Orthorhombic Gd2ErFeSi3 from first principles

The starting structure is that of Er3FeGe3 (Cmcm), with the Er on one of its sites replaced by Gd, and Ge replaced by Si.

VASP relaxed the atoms and the lattice in PBE+U, with PBE PAW potentials (Si, Fe_pv, Gd, Er_3), a 520 eV cutoff, Gaussian smearing of 0.1 eV, U = 6 eV on Gd f and 7×7×2 k-points along the computed cell's own vectors. The spins are collinear and spin–orbit coupling is left out, so no moment has an orbital part. An atom's moment is the part within a sphere round it, so the atoms' moments needn't add up to the cell's. In a test, such moments on V to Ni lay typically 0.2 to 0.4 μB from measured ordered moments. In a test, a search of spin orders like the one below ended with antiparallel spins for three in four known antiferromagnets, and with parallel ones for seven in eight ferromagnets.

Computing times, on virtual CPUs of a shared Intel Xeon server
Method | k-points | Work | Runs | Total CPU time
PBE+U (VASP) | 7×7×2 | 1 cell of 14 atoms, relaxed | 4 | 29 h
A total includes any relaxation, mostly from another method's geometry, and further runs for band edges, spin states, other properties or references, whose cells and meshes can differ.

The 4f electrons of Er are frozen in the core, as in Er³⁺, so no computed moment includes theirs. By Hund's rules the free ion has 9 μB, from spin and orbit together, and a crystal's field can lower that. The PBE+U formation energy is against the pure elements, each relaxed by the same method, and has no fitted corrections. In a test on known compounds, such values lay typically 0.05 eV per atom from measured enthalpies, and over 0.18 in one case of ten. It doesn't show whether the crystal is stable against other compounds.

The crystal is orthorhombic (Cmcm). Its 14-atom cell in POSCAR format:
Gd2ErFeSi3
1.0
2.0409 -5.2501 0
2.0409 5.2501 0
0 0 13.0569
Si Fe Gd Er
6 2 4 2
Direct
0.0599 0.9401 0.9105
0.9401 0.0599 0.0895
0.0599 0.9401 0.5895
0.9401 0.0599 0.4105
0.1936 0.8064 0.75
0.8064 0.1936 0.25
0.5 0.5 0
0.5 0.5 0.5
0.7754 0.2246 0.8972
0.2246 0.7754 0.1028
0.7754 0.2246 0.6028
0.2246 0.7754 0.3972
0.4862 0.5138 0.75
0.5138 0.4862 0.25

Spin moments in μB, without the 4f electrons of Er, in the same order of atoms:
PBE+U: −0.01 −0.01 −0.01 −0.01 −0.01 −0.01 −1.67 −1.67 6.99 6.99 6.99 6.99 0.04 0.04

Property | Method and value
Net spin moment of the 14-atom cell, without the 4f electrons of Er | PBE+U gives 26.65 μB
Formation energy | PBE+U gives −0.654 eV/atom
Volume | PBE+U gives 19.99 Å³ per atom

In PBE+U the state given has antiparallel spins that don't cancel, and no gap or one of under 0.1 eV. Its spins started with sizes of 3 μB on Fe and 7 μB on Gd. The crystal was first relaxed from a start with the spin of Gd opposed to those of the 3d metals, and two other patterns of signs were then tried at that geometry. The first state is the one given. The nearest other had antiparallel spins that cancel, and lay 16 meV per atom of Fe or Gd above it. An order that wasn't tried may lie lower. The relaxation kept the symmetry of the atoms and their starting spins. Any distortions of under 0.02 Å were then averaged out.